Relaxed structures: La2Au3Sb

Biaxial strain was applied to La2Au3Sb in the (001) plane. Positive strain is tensile. Indices refer to the conventional cell of the ordered crystal (Pmm2). The atoms and the rest of the lattice relaxed, so that the only stress is the imposed one.

La2Au3Sb (Pmm2), relaxed in PBE (VASP):
{"group": "Pmm2", "cell": {"a": 3.989, "b": 4.634, "c": 8.439}, "sites": [["Au", "1c", 0.5, 0, 0.6655], ["Au", "1d", 0.5, 0.5, 0.1612], ["Au", "1d", 0.5, 0.5, 0.8371], ["La", "1a", 0, 0, 0.9917], ["La", "1b", 0, 0.5, 0.5091], ["Sb", "1c", 0.5, 0, 0.3353]]}

La2Au3Sb (Pmm2), -0.5% biaxial strain in the (001) plane, relaxed in PBE (VASP):
{"group": "Pmm2", "cell": {"a": 3.969, "b": 4.611, "c": 8.479}, "sites": [["Au", "1c", 0.5, 0, 0.665], ["Au", "1d", 0.5, 0.5, 0.1607], ["Au", "1d", 0.5, 0.5, 0.8378], ["La", "1a", 0, 0, 0.9917], ["La", "1b", 0, 0.5, 0.5095], ["Sb", "1c", 0.5, 0, 0.3353]]}

La2Au3Sb (Pmm2), +0.5% biaxial strain in the (001) plane, relaxed in PBE (VASP):
{"group": "Pmm2", "cell": {"a": 4.009, "b": 4.657, "c": 8.401}, "sites": [["Au", "1c", 0.5, 0, 0.6662], ["Au", "1d", 0.5, 0.5, 0.1617], ["Au", "1d", 0.5, 0.5, 0.8364], ["La", "1a", 0, 0, 0.9916], ["La", "1b", 0, 0.5, 0.5089], ["Sb", "1c", 0.5, 0, 0.3352]]}

La2Au3Sb (Pmm2), +1% biaxial strain in the (001) plane, relaxed in PBE (VASP):
{"group": "Pmm2", "cell": {"a": 4.029, "b": 4.68, "c": 8.363}, "sites": [["Au", "1c", 0.5, 0, 0.6668], ["Au", "1d", 0.5, 0.5, 0.1622], ["Au", "1d", 0.5, 0.5, 0.8356], ["La", "1a", 0, 0, 0.9915], ["La", "1b", 0, 0.5, 0.5088], ["Sb", "1c", 0.5, 0, 0.3352]]}

La2Au3Sb (Pmm2), +1% biaxial strain in the (001) plane, other dimensions held, relaxed in PBE (VASP):
{"group": "Pmm2", "cell": {"a": 4.029, "b": 4.68, "c": 8.439}, "sites": [["Au", "1c", 0.5, 0, 0.6667], ["Au", "1d", 0.5, 0.5, 0.1612], ["Au", "1d", 0.5, 0.5, 0.8361], ["La", "1a", 0, 0, 0.9916], ["La", "1b", 0, 0.5, 0.5089], ["Sb", "1c", 0.5, 0, 0.3355]]}
